Relaxed structures: Ru4FeAl5

Films of Ru4FeAl5 with (110) faces were cut to different thicknesses. Each has the bulk's composition, and bare surfaces. The in-plane lattice was held at the bulk's, and all atoms relaxed.

The (110) surface of Ru4FeAl5 (P4/mmm), 4.2 Å film, spin-polarized, relaxed in PBEsol:
20
Lattice="14.7215 0 0 0 4.1855 0 0 0 15.0927" pbc="T T F"
Al 1.604 0 6.393
Al 7.361 0 6.439
Al 13.117 0 6.393
Al 4.432 0 6.456
Al 10.289 0 6.456
Ru 2.954 2.093 6.513
Ru 5.91 2.093 6.529
Ru 8.811 2.093 6.529
Ru 11.768 2.093 6.513
Fe 0 2.093 6.86
Fe 0 0 8.233
Ru 2.954 0 8.58
Ru 5.91 0 8.563
Ru 8.811 0 8.563
Ru 11.768 0 8.58
Al 4.432 2.093 8.637
Al 10.289 2.093 8.637
Al 1.604 2.093 8.7
Al 7.361 2.093 8.654
Al 13.117 2.093 8.7

The (110) surface of Ru4FeAl5 (P4/mmm), 4.2 Å film, spin-polarized, relaxed in r2SCAN (doubtful):
20
Lattice="14.4384 0 0 0 4.2757 0 0 0 15.0927" pbc="T T F"
Al 1.552 0 6.318
Al 12.886 0 6.318
Al 4.324 0 6.459
Al 7.219 0 6.48
Al 10.115 0 6.459
Ru 2.823 2.138 6.524
Ru 5.764 2.138 6.502
Ru 8.675 2.138 6.502
Ru 11.615 2.138 6.524
Fe 0 2.138 6.736
Fe 0 0 8.357
Ru 2.823 0 8.569
Ru 5.764 0 8.59
Ru 8.675 0 8.59
Ru 11.615 0 8.569
Al 4.324 2.138 8.633
Al 7.219 2.138 8.612
Al 10.115 2.138 8.633
Al 1.552 2.138 8.775
Al 12.886 2.138 8.775

The (110) surface of Ru4FeAl5 (P4/mmm), 6.3 Å film, spin-polarized, relaxed in PBEsol:
30
Lattice="14.7215 0 0 0 4.1855 0 0 0 17.1853" pbc="T T F"
Al 1.498 0 6.489
Al 4.419 0 6.475
Al 7.361 0 6.487
Al 10.303 0 6.475
Al 13.224 0 6.489
Ru 2.91 2.093 6.488
Ru 5.882 2.093 6.513
Ru 8.839 2.093 6.513
Ru 11.812 2.093 6.488
Fe 0 2.093 6.819
Fe 0 0 8.593
Ru 2.946 0 8.593
Ru 5.894 0 8.593
Ru 8.827 0 8.593
Ru 11.775 0 8.593
Al 1.63 2.093 8.593
Al 4.423 2.093 8.593
Al 7.361 2.093 8.593
Al 10.298 2.093 8.593
Al 13.091 2.093 8.593
Fe 0 2.093 10.366
Al 1.498 0 10.697
Al 4.419 0 10.711
Al 7.361 0 10.698
Al 10.303 0 10.711
Al 13.224 0 10.697
Ru 2.91 2.093 10.697
Ru 5.882 2.093 10.672
Ru 8.839 2.093 10.672
Ru 11.812 2.093 10.697

The (110) surface of Ru4FeAl5 (P4/mmm), 6.3 Å film, spin-polarized, relaxed in r2SCAN (doubtful):
30
Lattice="14.4384 0 0 0 4.2757 0 0 0 17.1853" pbc="T T F"
Al 1.49 0 6.42
Al 12.948 0 6.42
Al 4.321 0 6.489
Al 7.219 0 6.503
Al 10.118 0 6.489
Ru 2.815 2.138 6.478
Ru 5.758 2.138 6.492
Ru 8.681 2.138 6.492
Ru 11.623 2.138 6.478
Fe 0 2.138 6.62
Fe 0 0 8.593
Ru 2.821 0 8.593
Ru 5.762 0 8.593
Ru 8.676 0 8.593
Ru 11.618 0 8.593
Al 1.566 2.138 8.593
Al 4.328 2.138 8.593
Al 7.219 2.138 8.593
Al 10.111 2.138 8.593
Al 12.873 2.138 8.593
Fe 0 2.138 10.566
Al 4.321 0 10.696
Al 7.219 0 10.682
Al 10.118 0 10.696
Ru 2.815 2.138 10.707
Ru 5.758 2.138 10.694
Ru 8.681 2.138 10.694
Ru 11.623 2.138 10.707
Al 1.49 0 10.765
Al 12.948 0 10.765

The (110) surface of Ru4FeAl5 (P4/mmm), 8.4 Å film, spin-polarized, relaxed in PBEsol:
40
Lattice="14.7215 0 0 0 4.1855 0 0 0 19.278" pbc="T T F"
Al 1.527 0 6.375
Al 13.194 0 6.375
Al 4.413 0 6.461
Al 7.361 0 6.49
Al 10.309 0 6.461
Ru 2.888 2.093 6.508
Ru 5.873 2.093 6.501
Ru 8.848 2.093 6.501
Ru 11.834 2.093 6.508
Fe 0 2.093 6.76
Fe 0 0 8.329
Ru 2.885 0 8.561
Ru 5.874 0 8.6
Ru 8.847 0 8.6
Ru 11.836 0 8.561
Al 4.39 2.093 8.6
Al 7.361 2.093 8.59
Al 10.332 2.093 8.6
Al 1.487 2.093 8.685
Al 13.234 2.093 8.685
Al 1.487 0 10.593
Al 13.234 0 10.593
Al 4.39 0 10.678
Al 7.361 0 10.688
Al 10.332 0 10.678
Ru 2.885 2.093 10.717
Ru 5.874 2.093 10.678
Ru 8.847 2.093 10.678
Ru 11.836 2.093 10.717
Fe 0 2.093 10.949
Fe 0 0 12.518
Ru 2.888 0 12.77
Ru 5.873 0 12.777
Ru 8.848 0 12.777
Ru 11.834 0 12.77
Al 4.413 2.093 12.817
Al 7.361 2.093 12.788
Al 10.309 2.093 12.817
Al 1.527 2.093 12.903
Al 13.194 2.093 12.903

The (110) surface of Ru4FeAl5 (P4/mmm), 8.4 Å film, spin-polarized, relaxed in r2SCAN (doubtful):
40
Lattice="14.4384 0 0 0 4.2757 0 0 0 19.278" pbc="T T F"
Al 1.571 0 6.184
Al 12.868 0 6.184
Al 4.318 0 6.459
Al 7.219 0 6.509
Al 10.121 0 6.459
Fe 0 2.138 6.546
Ru 2.81 2.138 6.482
Ru 5.747 2.138 6.483
Ru 8.691 2.138 6.483
Ru 11.628 2.138 6.482
Fe 0 0 8.118
Ru 2.753 0 8.542
Ru 11.685 0 8.542
Ru 5.738 0 8.593
Ru 8.701 0 8.593
Al 4.278 2.138 8.613
Al 7.219 2.138 8.597
Al 10.16 2.138 8.613
Al 1.441 2.138 8.673
Al 12.998 2.138 8.673
Al 1.441 0 10.605
Al 12.998 0 10.605
Al 4.278 0 10.665
Al 7.219 0 10.681
Al 10.16 0 10.665
Ru 2.753 2.138 10.737
Ru 5.738 2.138 10.685
Ru 8.701 2.138 10.685
Ru 11.685 2.138 10.737
Fe 0 2.138 11.16
Fe 0 0 12.732
Ru 2.81 0 12.796
Ru 5.747 0 12.795
Ru 8.691 0 12.795
Ru 11.628 0 12.796
Al 4.318 2.138 12.819
Al 7.219 2.138 12.769
Al 10.121 2.138 12.819
Al 1.571 2.138 13.094
Al 12.868 2.138 13.094
